Relaxed structures from a DFT study of interstitial Mo in Si2ON2 (Cmc21)

They can include metastable forms and reference structures, such as a clean host or a free molecule. Learned potentials proposed many of the starting structures, and made any amorphous part.

A periodic cell (MoN32O16Si32, charge +3, net moment 3 μB), relaxed in DD-RSH-CAM:
81
Lattice="8.8846 -5.5009 0 -8.8846 -5.5009 0 0 -5.5009 -9.712" pbc="T T T"
O 0.003 -15.357 -9.659
O -4.411 -12.719 -9.462
O 4.417 -12.718 -9.463
O 0.003 -9.886 -9.498
Mo 0.003 -13.2 -8.997
N -1.802 -11.763 -8.986
N 1.808 -11.763 -8.986
N -2.474 -8.949 -8.957
N 2.479 -8.948 -8.957
N -2.171 -14.328 -8.903
N 2.177 -14.327 -8.903
N -6.873 -11.673 -8.947
N 6.878 -11.673 -8.947
Si -6.08 -9.063 -7.257
Si 6.085 -9.063 -7.258
Si -2.913 -9.039 -7.301
Si 2.917 -9.039 -7.3
Si -1.574 -6.328 -7.277
Si 1.578 -6.328 -7.277
O 0.002 -12.107 -7.231
Si -1.659 -11.766 -7.225
Si 1.663 -11.766 -7.226
O -4.501 -9.323 -7.216
O 4.506 -9.323 -7.216
O 0.002 -6.61 -7.134
N -2.449 -13.063 -6.499
N 2.453 -13.063 -6.499
N -6.946 -10.321 -6.514
N -2.028 -10.299 -6.517
N 2.033 -10.3 -6.516
N 6.95 -10.321 -6.515
N -2.494 -7.566 -6.528
N 2.498 -7.566 -6.529
Si -2.868 -7.419 -4.856
Si 2.873 -7.419 -4.856
Si -1.581 -10.164 -4.845
Si 1.586 -10.163 -4.844
Si -6.006 -7.425 -4.825
Si 6.011 -7.425 -4.824
Si -1.56 -4.675 -4.84
Si 1.565 -4.675 -4.839
O 0.003 -9.91 -4.725
O -4.438 -7.145 -4.643
O 4.444 -7.145 -4.643
O 0.003 -4.389 -4.61
N -1.959 -11.672 -4.099
N 1.965 -11.671 -4.099
N -6.409 -8.927 -4.093
N -2.47 -8.917 -4.096
N 2.476 -8.917 -4.096
N 6.414 -8.927 -4.094
N -1.951 -6.18 -4.095
N 1.957 -6.181 -4.096
Si -2.887 -9.079 -2.452
Si 2.892 -9.079 -2.451
Si -7.306 -6.333 -2.44
Si -1.568 -6.325 -2.442
Si 1.572 -6.324 -2.442
Si 7.311 -6.333 -2.439
Si -2.865 -3.574 -2.437
Si 2.869 -3.575 -2.436
O 0.002 -12.04 -2.188
O -4.448 -9.326 -2.197
O 4.452 -9.326 -2.197
O 0.002 -6.623 -2.125
N -2.03 -10.347 -1.676
N 2.034 -10.348 -1.676
N -6.421 -7.586 -1.663
N -2.448 -7.593 -1.669
N 2.453 -7.592 -1.669
N 6.426 -7.586 -1.663
N -1.979 -4.84 -1.667
N 1.983 -4.84 -1.667
Si -7.28 -4.745 -0.054
Si 7.285 -4.746 -0.054
Si -2.869 -7.439 -0.041
Si 2.874 -7.439 -0.041
Si -1.552 -4.642 -0.037
Si 1.558 -4.641 -0.036
Si 2.88 -1.95 -0.014
Si -2.875 -1.95 -0.014

A periodic cell (MoN32O16Si32, charge +2, net moment 4 μB), relaxed in DD-RSH-CAM:
81
Lattice="8.8846 -5.5009 0 -8.8846 -5.5009 0 0 -5.5009 -9.712" pbc="T T T"
O -0.009 -15.467 -9.465
O -4.384 -12.645 -9.54
O 4.442 -12.629 -9.515
O -0.027 -9.874 -9.493
Mo -4.669 -10.475 -9.235
N 2.557 -14.428 -8.957
N 6.924 -11.745 -8.957
N -6.661 -11.56 -8.95
N -2.651 -9.05 -8.987
N -2.453 -14.484 -8.947
N -1.993 -11.705 -8.947
N 1.958 -11.649 -8.947
N 2.45 -8.898 -8.943
Si -1.585 -11.846 -7.271
Si 1.555 -11.763 -7.277
Si 6.029 -9.107 -7.277
Si 2.88 -9.048 -7.273
Si -1.521 -6.336 -7.3
Si 1.65 -6.275 -7.276
Si -2.848 -9.069 -7.237
Si -6.05 -8.986 -7.21
O 0.077 -6.568 -7.223
O -0.009 -12.07 -7.092
O 4.448 -9.356 -7.109
O -4.455 -9.251 -7.03
N -2.463 -13.108 -6.523
N 2.437 -13.011 -6.503
N -2.002 -10.355 -6.517
N 6.93 -10.361 -6.528
N -6.905 -10.278 -6.511
N 1.961 -10.278 -6.519
N -2.375 -7.602 -6.519
N 2.522 -7.531 -6.526
Si -1.57 -10.207 -4.851
Si 1.574 -10.145 -4.853
Si 6.026 -7.453 -4.856
Si -2.841 -7.448 -4.861
Si -1.57 -4.702 -4.86
Si -6.001 -7.387 -4.844
Si 2.89 -7.394 -4.85
Si 1.572 -4.647 -4.839
O -0.003 -9.912 -4.652
O -4.417 -7.157 -4.7
O 4.462 -7.154 -4.628
O -0.002 -4.405 -4.647
N -1.95 -11.71 -4.097
N 2.009 -11.63 -4.083
N -2.474 -8.955 -4.103
N 6.401 -8.96 -4.1
N -6.419 -8.886 -4.094
N 2.462 -8.885 -4.095
N -1.955 -6.199 -4.097
N 1.997 -6.139 -4.092
Si -2.862 -9.109 -2.445
Si 2.858 -9.031 -2.445
Si 7.324 -6.355 -2.437
Si -7.307 -6.299 -2.442
Si -1.561 -6.35 -2.444
Si 1.577 -6.289 -2.437
Si -2.87 -3.595 -2.444
Si 2.875 -3.56 -2.443
O 0.018 -12.09 -2.205
O -4.441 -9.322 -2.206
O 4.428 -9.346 -2.167
O 0.012 -6.567 -2.209
N -1.987 -10.371 -1.667
N 1.962 -10.29 -1.669
N -6.405 -7.553 -1.675
N -2.414 -7.628 -1.675
N 6.442 -7.621 -1.665
N 2.461 -7.548 -1.662
N -2.015 -4.872 -1.663
N 1.97 -4.797 -1.662
Si -2.776 -7.513 -0.025
Si 2.872 -7.358 -0.02
Si -1.57 -4.722 -0.024
Si 1.554 -4.655 -0.009
Si 7.292 -4.745 -0.012
Si -7.351 -4.635 -0.034
Si 2.885 -1.978 -0.041
Si -2.886 -1.948 -0.025

A periodic cell (MoN32O16Si32, charge +1, net moment 5 μB), relaxed in DD-RSH-CAM:
81
Lattice="8.8846 -5.5009 0 -8.8846 -5.5009 0 0 -5.5009 -9.712" pbc="T T T"
O -0.01 -15.441 -9.542
O -4.453 -12.701 -9.514
O 4.433 -12.702 -9.515
O -0.01 -9.949 -9.518
N -2.467 -14.454 -8.96
N 2.448 -14.454 -8.959
N -6.91 -11.699 -8.959
N -1.996 -11.695 -8.961
N 1.976 -11.695 -8.962
N 6.891 -11.699 -8.959
N -2.464 -8.945 -8.96
N 2.445 -8.945 -8.959
Mo -0.01 -14.407 -7.258
Si -1.616 -11.806 -7.303
Si 1.595 -11.806 -7.303
Si -5.996 -9.087 -7.303
Si -2.866 -9.083 -7.301
Si 2.846 -9.084 -7.301
Si 5.975 -9.087 -7.304
Si -1.59 -6.357 -7.302
Si 1.57 -6.357 -7.303
O -0.01 -12.07 -7.088
O -4.44 -9.363 -7.089
O 4.42 -9.364 -7.089
O -0.01 -6.605 -7.095
N -2.465 -13.098 -6.534
N 2.444 -13.098 -6.533
N -6.933 -10.336 -6.536
N -1.994 -10.336 -6.524
N 1.974 -10.337 -6.524
N 6.913 -10.336 -6.536
N -2.479 -7.594 -6.528
N 2.458 -7.594 -6.529
Si -1.584 -10.203 -4.861
Si 1.565 -10.202 -4.861
Si -6.034 -7.456 -4.861
Si -2.885 -7.463 -4.863
Si 2.865 -7.463 -4.864
Si 6.014 -7.455 -4.861
Si -1.601 -4.721 -4.843
Si 1.582 -4.721 -4.843
O -0.01 -9.936 -4.667
O -4.46 -7.199 -4.672
O 4.44 -7.199 -4.672
O -0.01 -4.484 -4.659
N -1.982 -11.702 -4.107
N 1.963 -11.702 -4.108
N -2.475 -8.95 -4.102
N 2.456 -8.95 -4.101
N -6.438 -8.95 -4.101
N 6.419 -8.95 -4.101
N -2.009 -6.204 -4.096
N 1.99 -6.205 -4.097
Si -2.882 -9.094 -2.444
Si 2.862 -9.095 -2.443
Si -7.32 -6.351 -2.446
Si 7.3 -6.351 -2.445
Si -1.587 -6.35 -2.437
Si 1.567 -6.349 -2.438
Si -2.875 -3.595 -2.438
Si 2.855 -3.596 -2.437
O -0.01 -12.1 -2.231
O -4.455 -9.355 -2.237
O 4.435 -9.355 -2.237
O -0.01 -6.611 -2.249
N -2.003 -10.36 -1.685
N 1.983 -10.361 -1.684
N -6.437 -7.605 -1.676
N -2.468 -7.607 -1.671
N 2.447 -7.607 -1.672
N 6.416 -7.606 -1.676
N -1.99 -4.854 -1.677
N 1.97 -4.855 -1.677
Si -2.879 -7.453 -0.019
Si 2.86 -7.453 -0.02
Si -7.299 -4.72 -0.036
Si -1.584 -4.701 -0.021
Si 1.564 -4.7 -0.02
Si 7.279 -4.721 -0.036
Si -2.877 -1.959 -0.019
Si 2.857 -1.959 -0.019

A periodic cell (MoN32O16Si32, net moment 2 μB), relaxed in DD-RSH-CAM:
81
Lattice="8.8846 -5.5009 0 -8.8846 -5.5009 0 0 -5.5009 -9.712" pbc="T T T"
O -0.002 -9.825 -9.569
O 0.027 -15.433 -9.542
O -4.416 -12.71 -9.513
O 4.402 -12.65 -9.518
N -6.87 -11.703 -8.963
N -1.878 -11.669 -9.023
N 1.821 -11.729 -9.002
N 6.871 -11.657 -8.961
N 2.484 -8.968 -8.98
N -2.487 -8.922 -8.98
N 2.366 -14.397 -8.946
N -2.251 -14.319 -8.932
Mo -0.091 -13 -8.947
Si -6.025 -9.065 -7.283
Si -2.849 -9.102 -7.305
Si 2.873 -9.126 -7.311
Si 6.061 -9.026 -7.281
Si -1.581 -6.32 -7.298
Si 1.592 -6.349 -7.299
Si 1.309 -11.921 -7.164
O 4.479 -9.335 -7.194
Si -1.298 -11.904 -7.138
O -4.444 -9.343 -7.139
O 0.003 -6.582 -7.141
N 1.953 -10.358 -6.564
N -1.915 -10.326 -6.561
N -2.46 -13.057 -6.507
N 2.445 -13.096 -6.525
N -6.895 -10.352 -6.539
N 6.921 -10.318 -6.538
N -2.462 -7.584 -6.549
N 2.47 -7.615 -6.547
O 0.017 -11.935 -6.089
Si -1.531 -10.177 -4.887
Si 1.544 -10.207 -4.893
Si 2.865 -7.461 -4.883
Si -6.022 -7.435 -4.875
Si -2.867 -7.436 -4.888
Si 6.015 -7.406 -4.862
Si -1.572 -4.666 -4.873
Si 1.581 -4.694 -4.877
O -4.441 -7.178 -4.681
O 4.433 -7.172 -4.658
O 0.007 -4.426 -4.67
O 0.01 -9.81 -4.56
N 2.007 -11.674 -4.089
N -2.011 -11.64 -4.085
N 2.48 -8.956 -4.128
N -6.417 -8.94 -4.11
N -2.464 -8.925 -4.126
N 6.432 -8.906 -4.106
N -1.985 -6.166 -4.124
N 1.967 -6.199 -4.122
Si -2.87 -9.065 -2.474
Si 2.874 -9.086 -2.472
Si -7.301 -6.334 -2.451
Si -1.587 -6.301 -2.466
Si 1.573 -6.332 -2.462
Si 2.869 -3.584 -2.455
Si -2.866 -3.548 -2.455
Si 7.306 -6.305 -2.447
O 0 -12.065 -2.226
O -4.439 -9.342 -2.238
O 4.448 -9.323 -2.236
O -0.01 -6.587 -2.222
N -1.984 -10.309 -1.673
N 2.014 -10.349 -1.676
N -6.422 -7.597 -1.675
N -2.475 -7.566 -1.708
N 2.444 -7.601 -1.694
N 6.41 -7.557 -1.673
N -1.975 -4.804 -1.705
N 1.984 -4.844 -1.694
Si -2.844 -7.384 -0.045
Si 2.832 -7.421 -0.031
Si -7.262 -4.731 -0.029
Si 1.556 -4.682 -0.037
Si 7.311 -4.7 -0.03
Si -1.569 -4.641 -0.045
Si 2.886 -1.972 -0.02
Si -2.901 -1.924 -0.018

A periodic cell (MoN32O16Si32, charge -1, net moment 1 μB), relaxed in DD-RSH-CAM:
81
Lattice="8.8846 -5.5009 0 -8.8846 -5.5009 0 0 -5.5009 -9.712" pbc="T T T"
O 0.03 -15.465 -9.564
O 0 -9.789 -9.628
O -4.428 -12.722 -9.535
O 4.413 -12.655 -9.538
N -1.928 -11.645 -9.055
N 2.394 -14.402 -8.956
N -6.869 -11.706 -8.964
N 1.858 -11.719 -9.042
N 6.871 -11.65 -8.958
N 2.474 -8.972 -8.982
N -2.472 -8.913 -8.978
N -2.271 -14.318 -8.935
Mo -0.084 -12.889 -8.889
Si -6.016 -9.051 -7.286
Si -2.83 -9.117 -7.305
Si 2.852 -9.15 -7.313
Si 6.052 -9.008 -7.282
Si -1.584 -6.312 -7.297
Si 1.595 -6.346 -7.301
O 4.467 -9.337 -7.187
Si 1.219 -11.971 -7.139
Si -1.221 -11.936 -7.091
O -4.43 -9.343 -7.136
O 0.003 -6.568 -7.137
N 1.919 -10.373 -6.568
N -1.89 -10.332 -6.554
N -2.453 -7.587 -6.551
N 2.46 -7.624 -6.553
N 2.461 -13.092 -6.514
N -2.478 -13.046 -6.492
N -6.881 -10.352 -6.543
N 6.909 -10.311 -6.539
O 0.015 -11.953 -5.929
Si -1.523 -10.187 -4.884
Si 1.526 -10.231 -4.901
Si 2.855 -7.475 -4.889
Si -6.013 -7.436 -4.876
Si -2.859 -7.44 -4.89
Si 6.004 -7.402 -4.858
Si -1.574 -4.661 -4.878
Si 1.585 -4.695 -4.885
O -4.431 -7.182 -4.67
O 0.008 -4.43 -4.682
O 4.419 -7.181 -4.643
O 0.008 -9.801 -4.518
N 2.031 -11.674 -4.076
N -2.04 -11.631 -4.067
N 2.475 -8.971 -4.139
N -6.413 -8.943 -4.114
N -2.46 -8.928 -4.128
N 6.435 -8.901 -4.105
N -1.985 -6.163 -4.129
N 1.966 -6.204 -4.133
Si -2.869 -9.063 -2.476
Si 2.874 -9.092 -2.484
Si -1.588 -6.298 -2.468
Si 1.575 -6.333 -2.469
Si 2.866 -3.586 -2.459
Si -2.86 -3.546 -2.457
Si -7.298 -6.333 -2.449
Si 7.302 -6.299 -2.441
O -0.01 -6.587 -2.257
O -0.001 -12.057 -2.234
O -4.44 -9.339 -2.246
O 4.451 -9.322 -2.248
N 2.022 -10.352 -1.675
N -1.987 -10.305 -1.667
N -6.432 -7.604 -1.675
N -2.474 -7.567 -1.717
N 2.447 -7.608 -1.712
N 6.417 -7.557 -1.671
N -1.972 -4.797 -1.718
N 1.986 -4.845 -1.71
Si -2.846 -7.373 -0.049
Si 2.836 -7.414 -0.043
Si -7.26 -4.726 -0.026
Si 1.553 -4.696 -0.043
Si 7.314 -4.686 -0.022
Si -1.566 -4.647 -0.048
Si 2.877 -1.981 -0.019
Si -2.891 -1.923 -0.014

A periodic cell (MoN32O16Si32, charge -2), relaxed in DD-RSH-CAM:
81
Lattice="8.8846 -5.5009 0 -8.8846 -5.5009 0 0 -5.5009 -9.712" pbc="T T T"
O -0.009 -15.279 -9.602
O -4.486 -12.647 -9.532
O 4.473 -12.65 -9.533
O -0.007 -9.973 -9.525
N -2.507 -14.416 -8.994
N 2.488 -14.41 -8.994
N -6.987 -11.652 -9.006
N -2.027 -11.67 -8.953
N 2.017 -11.663 -8.954
N 6.974 -11.658 -9.006
N -2.439 -8.905 -8.957
N 2.421 -8.898 -8.959
Si -1.597 -11.816 -7.307
Si 1.589 -11.809 -7.308
Si -6 -9.109 -7.324
Si 5.982 -9.114 -7.324
Si -2.837 -9.018 -7.292
Si 2.819 -9.01 -7.294
O -0.007 -7.158 -7.309
Si -1.414 -6.305 -7.314
Si 1.398 -6.304 -7.315
O -0.003 -12.068 -7.145
O -4.42 -9.297 -7.115
O 4.401 -9.283 -7.115
N -6.882 -10.352 -6.594
N 6.848 -10.364 -6.591
Mo -0.02 -3.979 -6.618
N -2.38 -13.14 -6.531
N 2.381 -13.128 -6.534
N -1.993 -10.328 -6.536
N 1.978 -10.32 -6.538
N -2.453 -7.535 -6.547
N 2.438 -7.526 -6.548
Si -1.593 -10.164 -4.873
Si 1.58 -10.159 -4.874
Si -6.041 -7.468 -4.865
Si 6.031 -7.474 -4.864
Si -2.847 -7.357 -4.896
Si 2.835 -7.353 -4.898
O -0.007 -9.926 -4.678
O -4.456 -7.168 -4.715
O 4.446 -7.166 -4.723
Si -1.229 -4.584 -4.72
Si 1.212 -4.58 -4.727
N -2 -11.664 -4.119
N 1.989 -11.658 -4.12
N -6.463 -8.918 -4.082
N -2.467 -8.891 -4.126
N 2.454 -8.886 -4.127
N 6.444 -8.924 -4.078
N -1.928 -6.149 -4.112
N 1.916 -6.144 -4.116
O -0.006 -4.537 -3.532
Si -2.878 -9.032 -2.466
Si 2.862 -9.027 -2.466
Si -7.308 -6.3 -2.46
Si -1.537 -6.293 -2.456
Si 1.521 -6.287 -2.459
Si 7.295 -6.305 -2.458
Si -2.861 -3.564 -2.444
Si 2.844 -3.561 -2.448
O -0.007 -12.031 -2.264
O -4.452 -9.298 -2.251
O 4.435 -9.297 -2.246
O -0.007 -6.698 -2.089
N -2.002 -10.306 -1.705
N 1.984 -10.301 -1.707
N -6.448 -7.562 -1.679
N 6.436 -7.568 -1.676
N -2.488 -7.546 -1.693
N 2.475 -7.539 -1.695
N -2.035 -4.84 -1.643
N 2.017 -4.834 -1.646
Si -2.908 -7.416 -0.039
Si 2.894 -7.412 -0.041
Si -7.318 -4.651 -0.044
Si -1.594 -4.683 -0.012
Si 1.579 -4.678 -0.014
Si 7.301 -4.656 -0.042
Si -2.823 -1.905 -0.012
Si 2.809 -1.899 -0.014

A periodic cell (MoN32O16Si32, charge -3, net moment 1 μB), relaxed in DD-RSH-CAM:
81
Lattice="8.8846 -5.5009 0 -8.8846 -5.5009 0 0 -5.5009 -9.712" pbc="T T T"
O -0.008 -15.265 -9.558
O -4.49 -12.641 -9.542
O 4.475 -12.643 -9.543
O -0.007 -9.99 -9.535
N -2.52 -14.406 -8.975
N 2.504 -14.406 -8.975
N -6.979 -11.646 -8.997
N 6.963 -11.646 -8.998
N -2.427 -8.893 -8.959
N 2.413 -8.893 -8.959
N -2.024 -11.663 -8.949
N 2.01 -11.663 -8.948
O -0.009 -7.397 -7.55
Si -1.601 -11.823 -7.296
Si 1.587 -11.823 -7.295
Si -5.967 -9.105 -7.292
Si 5.952 -9.105 -7.292
Si -2.788 -8.993 -7.284
Si 2.773 -8.992 -7.284
Si -1.281 -6.33 -7.314
Si 1.264 -6.33 -7.313
O -0.007 -12.138 -7.133
O -4.369 -9.249 -7.116
O 4.355 -9.246 -7.113
Mo -0.007 -4.263 -6.761
N -2.484 -13.077 -6.541
N 2.47 -13.077 -6.54
N -6.756 -10.377 -6.548
N 6.741 -10.378 -6.549
N -1.955 -10.316 -6.536
N 1.941 -10.316 -6.536
N -2.382 -7.529 -6.523
N 2.364 -7.529 -6.522
Si -1.591 -10.159 -4.867
Si 1.577 -10.159 -4.867
Si -6.019 -7.455 -4.867
Si 6.004 -7.455 -4.868
Si -2.83 -7.354 -4.897
Si 2.815 -7.354 -4.896
Si -1.257 -4.616 -4.798
Si 1.242 -4.616 -4.798
O -4.435 -7.169 -4.688
O 4.42 -7.166 -4.69
O -0.007 -9.935 -4.644
N -2.019 -11.65 -4.111
N 2.004 -11.65 -4.11
N -6.474 -8.904 -4.098
N -2.456 -8.887 -4.114
N 2.442 -8.886 -4.115
N 6.458 -8.904 -4.098
N -1.943 -6.146 -4.096
N 1.927 -6.146 -4.095
O -0.007 -4.516 -3.62
Si -2.879 -9.02 -2.459
Si 2.864 -9.02 -2.459
Si -7.305 -6.286 -2.45
Si -1.542 -6.274 -2.452
Si 1.527 -6.274 -2.451
Si 7.29 -6.286 -2.451
Si -2.846 -3.55 -2.463
Si 2.831 -3.55 -2.463
O -0.008 -12.008 -2.273
O -4.459 -9.283 -2.264
O 4.443 -9.283 -2.263
O -0.008 -6.666 -2.09
N -2.001 -10.289 -1.687
N 1.986 -10.289 -1.688
N -6.453 -7.556 -1.677
N 6.438 -7.556 -1.678
N -2.483 -7.536 -1.682
N 2.468 -7.536 -1.682
N -2.035 -4.823 -1.642
N 2.02 -4.823 -1.642
Si -2.911 -7.412 -0.026
Si 2.896 -7.412 -0.026
Si -1.594 -4.675 -0.008
Si 1.58 -4.676 -0.008
Si -7.31 -4.65 -0.011
Si 7.294 -4.65 -0.011
Si -2.815 -1.891 -0.005
Si 2.8 -1.891 -0.004

A periodic cell (MoN32O16Si32, charge -4), relaxed in DD-RSH-CAM:
81
Lattice="8.8846 -5.5009 0 -8.8846 -5.5009 0 0 -5.5009 -9.712" pbc="T T T"
Si -7.303 -10.156 -9.691
Si 7.287 -10.157 -9.691
O -4.489 -12.641 -9.557
O 4.475 -12.643 -9.558
O -0.008 -15.279 -9.526
O -0.007 -10.004 -9.543
N -2.529 -14.398 -8.973
N 2.512 -14.398 -8.973
N -2.03 -11.656 -8.951
N 2.016 -11.655 -8.95
N -6.96 -11.649 -8.983
N 6.944 -11.65 -8.983
N -2.414 -8.887 -8.968
N 2.4 -8.887 -8.969
O -0.008 -7.46 -7.614
Si -1.602 -11.813 -7.297
Si 1.587 -11.812 -7.297
Si -5.952 -9.08 -7.28
Si 5.937 -9.08 -7.28
Si -2.762 -8.972 -7.289
Si 2.748 -8.972 -7.289
Si -1.246 -6.342 -7.278
Si 1.23 -6.342 -7.278
O -4.341 -9.172 -7.156
O 4.326 -9.172 -7.153
O -0.007 -12.114 -7.147
Mo -0.008 -4.416 -6.811
N -2.494 -13.044 -6.54
N 2.48 -13.043 -6.54
N -6.631 -10.354 -6.506
N 6.615 -10.355 -6.506
N -1.95 -10.306 -6.535
N 1.935 -10.306 -6.536
N -2.357 -7.535 -6.501
N 2.342 -7.534 -6.501
Si -1.592 -10.153 -4.866
Si 1.578 -10.152 -4.866
Si -6.036 -7.461 -4.866
Si 6.02 -7.461 -4.866
Si -2.842 -7.361 -4.892
Si 2.828 -7.36 -4.892
Si -1.264 -4.679 -4.863
Si 1.249 -4.679 -4.863
O -4.448 -7.186 -4.682
O 4.433 -7.184 -4.683
O -0.007 -9.925 -4.638
N -2.013 -11.644 -4.105
N 1.999 -11.643 -4.105
N -6.51 -8.901 -4.099
N -2.467 -8.894 -4.105
N 2.453 -8.894 -4.105
N 6.494 -8.901 -4.1
N -1.977 -6.157 -4.082
N 1.961 -6.158 -4.082
O -0.007 -4.579 -3.659
Si -1.539 -6.271 -2.458
Si 1.523 -6.271 -2.458
Si -2.83 -3.546 -2.478
Si 2.815 -3.546 -2.478
Si -2.884 -9.02 -2.448
Si 2.869 -9.02 -2.448
Si -7.304 -6.278 -2.443
Si 7.289 -6.278 -2.444
O -0.008 -11.999 -2.265
O -4.469 -9.28 -2.267
O 4.454 -9.279 -2.266
O -0.008 -6.681 -2.087
N -2.002 -10.285 -1.671
N 1.987 -10.285 -1.672
N -6.455 -7.553 -1.68
N 6.44 -7.554 -1.681
N -2.482 -7.533 -1.68
N 2.467 -7.533 -1.68
N -2.027 -4.819 -1.646
N 2.011 -4.819 -1.646
Si -2.91 -7.413 -0.026
Si 2.895 -7.413 -0.026
Si -1.594 -4.673 -0.013
Si 1.58 -4.673 -0.013
Si -2.812 -1.885 -0.006
Si 2.798 -1.884 -0.005

A periodic cell (MoN32O16Si32, charge +2, net moment 2 μB), relaxed in DD-RSH-CAM:
81
Lattice="8.8846 -5.5009 0 -8.8846 -5.5009 0 0 -5.5009 -9.712" pbc="T T T"
O -4.436 -12.65 -9.632
O 0.043 -15.468 -9.478
O 4.449 -12.623 -9.51
O -0.032 -9.966 -9.477
N 1.97 -11.692 -8.956
N 6.928 -11.695 -8.955
N -6.274 -8.978 -8.977
N -2.599 -8.982 -8.978
N -2.419 -14.426 -8.948
N -6.663 -11.599 -8.908
N -2.204 -11.602 -8.908
Mo -4.443 -10.443 -8.949
N 2.43 -8.923 -8.946
Si -1.629 -11.812 -7.266
Si 1.537 -11.799 -7.297
Si 2.869 -9.078 -7.281
Si 6.028 -9.079 -7.283
Si -1.525 -6.3 -7.296
Si 1.642 -6.308 -7.266
O -0.049 -12.071 -7.188
Si -6.071 -9.029 -7.238
Si -2.803 -9.031 -7.239
O 0.062 -6.569 -7.19
O 4.448 -9.356 -7.14
O -4.437 -9.281 -7.143
N -2.49 -13.077 -6.516
N 2.407 -13.06 -6.514
N -6.889 -10.313 -6.498
N -1.986 -10.316 -6.499
N 1.959 -10.321 -6.526
N 6.936 -10.322 -6.526
N -2.394 -7.562 -6.514
N 2.503 -7.573 -6.517
Si 1.579 -10.171 -4.856
Si -6.02 -7.418 -4.854
Si -2.852 -7.42 -4.854
Si -1.567 -4.673 -4.857
Si -1.565 -10.177 -4.833
Si 2.883 -7.426 -4.847
Si 6.015 -7.428 -4.846
Si 1.576 -4.674 -4.832
O -4.436 -7.164 -4.725
O 0.006 -9.905 -4.644
O 4.449 -7.15 -4.62
O 0.005 -4.405 -4.643
N -1.969 -11.676 -4.093
N 1.983 -11.667 -4.096
N -6.406 -8.919 -4.094
N -2.469 -8.922 -4.095
N 2.483 -8.925 -4.097
N 6.413 -8.928 -4.098
N -1.97 -6.169 -4.096
N 1.983 -6.174 -4.093
Si -2.859 -9.08 -2.436
Si 2.876 -9.073 -2.443
Si -7.322 -6.322 -2.45
Si -1.551 -6.324 -2.449
Si 1.583 -6.323 -2.437
Si 7.313 -6.324 -2.436
Si -2.864 -3.573 -2.444
Si 2.869 -3.577 -2.436
O -0.001 -12.081 -2.211
O 4.448 -9.362 -2.173
O -4.438 -9.295 -2.196
O 0.014 -6.582 -2.212
N -1.973 -10.335 -1.662
N 1.985 -10.333 -1.678
N -6.463 -7.59 -1.674
N -2.41 -7.593 -1.674
N 2.469 -7.584 -1.669
N 6.428 -7.587 -1.669
N -1.975 -4.834 -1.678
N 1.982 -4.832 -1.662
Si -2.833 -7.486 -0.043
Si 2.889 -7.396 -0.03
Si -7.284 -4.685 -0.033
Si -1.589 -4.688 -0.033
Si 1.558 -4.697 -0.011
Si 7.337 -4.7 -0.012
Si 2.847 -1.985 -0.044
Si -2.876 -1.897 -0.03

A periodic cell (MoN32O16Si32, charge -2, net moment 2 μB), relaxed in DD-RSH-CAM:
81
Lattice="8.8846 -5.5009 0 -8.8846 -5.5009 0 0 -5.5009 -9.712" pbc="T T T"
Si 2.804 -7.385 -9.708
O -0.022 -15.283 -9.533
O 4.468 -12.66 -9.535
O -4.487 -12.631 -9.543
O -0.005 -9.972 -9.544
N -2.532 -14.412 -8.982
N -2.015 -11.664 -8.958
N 6.95 -11.659 -8.996
N -6.98 -11.644 -8.962
N -2.442 -8.905 -8.963
N 2.422 -8.886 -8.951
N 2.478 -14.401 -8.947
N 2.014 -11.65 -8.945
O -0.037 -7.426 -7.498
Si -1.592 -11.817 -7.305
Si 1.59 -11.8 -7.293
Si -5.981 -9.062 -7.272
Si 5.957 -9.084 -7.302
Si -2.817 -9.014 -7.29
Si 2.785 -8.986 -7.277
Si -1.326 -6.386 -7.329
Si 1.232 -6.36 -7.309
O 0 -12.132 -7.13
O -4.397 -9.29 -7.102
O 4.369 -9.256 -7.088
Mo -0.014 -4.246 -6.888
N 6.84 -10.346 -6.58
N -2.474 -13.075 -6.548
N 2.489 -13.04 -6.528
N -6.866 -10.29 -6.499
N -1.959 -10.316 -6.54
N 1.94 -10.297 -6.528
N -2.437 -7.53 -6.535
N 2.377 -7.506 -6.521
Si -1.591 -10.162 -4.87
Si 1.571 -10.153 -4.859
Si 6.018 -7.456 -4.875
Si -6.014 -7.432 -4.853
Si -2.833 -7.362 -4.889
Si 2.828 -7.369 -4.887
Si -1.232 -4.623 -4.803
Si 1.298 -4.643 -4.776
O -4.431 -7.16 -4.66
O 4.432 -7.191 -4.694
O -0.011 -9.935 -4.639
N -2.017 -11.654 -4.114
N 2.003 -11.64 -4.097
N -6.483 -8.895 -4.101
N -2.459 -8.891 -4.118
N 2.438 -8.885 -4.105
N 6.495 -8.915 -4.12
N -1.914 -6.149 -4.117
N 1.95 -6.149 -4.088
O 0.027 -4.494 -3.677
Si -2.884 -9.026 -2.464
Si 2.87 -9.029 -2.451
Si -1.54 -6.29 -2.457
Si 7.287 -6.294 -2.455
Si -2.837 -3.559 -2.481
Si 2.828 -3.541 -2.457
Si -7.31 -6.285 -2.44
Si 1.546 -6.288 -2.437
O -0.011 -12.009 -2.264
O -4.464 -9.274 -2.276
O 4.453 -9.292 -2.291
O 0.002 -6.654 -2.111
N -2.013 -10.3 -1.691
N 1.989 -10.292 -1.669
N -6.46 -7.555 -1.665
N 6.434 -7.568 -1.687
N -2.479 -7.543 -1.688
N 2.472 -7.547 -1.669
N -2.018 -4.826 -1.661
N 2.019 -4.821 -1.645
Si -2.91 -7.408 -0.033
Si 2.887 -7.411 -0.013
Si -7.315 -4.652 0
Si -1.589 -4.676 -0.019
Si 1.582 -4.665 -0.007
Si 7.275 -4.659 -0.023
Si -2.828 -1.908 -0.017
